Relaxed structures: CrGaSe3

Sheets with different numbers of (010) layers were taken from layered CrGaSe3, stacked as in the bulk. Indices refer to the conventional cell of the ordered crystal (Cmc21). Each sheet stands free in vacuum, and its atoms and in-plane lattice relaxed.

CrGaSe3 (Cmc21), spin-polarized, relaxed in rVV10:
{"group": "Cmc2_1", "cell": {"a": 3.837, "b": 19.264, "c": 6.251}, "sites": [["Cr", "4a", 0, 0.171, 0.9365], ["Ga", "4a", 0, 0.3819, 0.9995], ["Se", "4a", 0, 0.0636, 0.6804], ["Se", "4a", 0, 0.2722, 0.2105], ["Se", "4a", 0, 0.3948, 0.6168]]}

A sheet of CrGaSe3 (Cmc21), 1 layer, spin-polarized, relaxed in r2SCAN+rVV10:
10
Lattice="3.7619 0.001 0 -0.0017 6.1573 0 0 0 20.1838" pbc="T T F"
Se 1.88 5.08 6.545
Se -0.001 2.329 7.32
Ga -0.002 6.152 7.602
Cr 1.88 3.471 8.567
Se -0.001 4.867 9.669
Se 1.88 1.789 10.515
Cr 0 0.392 11.617
Ga 1.88 3.074 12.582
Se 1.88 5.408 12.864
Se -0.001 2.001 13.639

A sheet of CrGaSe3 (Cmc21), 1 layer, spin-polarized, relaxed in rVV10:
10
Lattice="3.8239 0.001 0 -0.0017 6.2516 0 0 0 20.1838" pbc="T T F"
Se 1.911 5.132 6.502
Se -0.001 2.392 7.286
Ga 0 0.006 7.562
Cr 1.911 3.521 8.562
Se -0.001 4.932 9.67
Se 1.911 1.807 10.513
Cr 0 0.395 11.621
Ga 1.911 3.132 12.621
Se 1.91 5.518 12.898
Se -0.001 2.006 13.682

A sheet of CrGaSe3 (Cmc21), 2 layers, spin-polarized, relaxed in r2SCAN+rVV10:
20
Lattice="3.7666 0.001 0 -0.0017 6.155 0 0 0 29.8179" pbc="T T F"
Se 1.882 5.078 6.539
Se -0.001 2.329 7.317
Ga -0.002 6.149 7.594
Cr 1.882 3.471 8.562
Se -0.001 4.865 9.662
Se 1.883 1.795 10.516
Cr 0 0.394 11.605
Ga 1.882 3.071 12.592
Se 1.882 5.409 12.848
Se -0.001 1.989 13.638
Se -0.001 5.066 16.18
Se 1.883 2.332 16.969
Ga 1.882 6.148 17.226
Cr -0.001 3.471 18.213
Se 1.882 4.873 19.302
Se 0 1.787 20.156
Cr 1.883 0.393 21.256
Ga -0.001 3.072 22.224
Se -0.001 5.406 22.501
Se 1.883 2.001 23.279

A sheet of CrGaSe3 (Cmc21), 2 layers, spin-polarized, relaxed in rVV10:
20
Lattice="3.83 0.001 0 -0.0017 6.2513 0 0 0 29.8179" pbc="T T F"
Se 1.914 5.132 6.496
Se -0.001 2.392 7.283
Ga 0 0.005 7.555
Cr 1.914 3.521 8.557
Se -0.001 4.93 9.664
Se 1.915 1.813 10.512
Cr 0 0.396 11.609
Ga 1.914 3.13 12.627
Se 1.914 5.522 12.88
Se -0.001 1.998 13.679
Se -0.001 5.124 16.139
Se 1.914 2.396 16.938
Ga 1.915 0.005 17.191
Cr -0.001 3.522 18.209
Se 1.914 4.938 19.305
Se 0 1.804 20.154
Cr 1.915 0.396 21.261
Ga -0.001 3.131 22.263
Se -0.001 5.517 22.535
Se 1.914 2.006 23.321
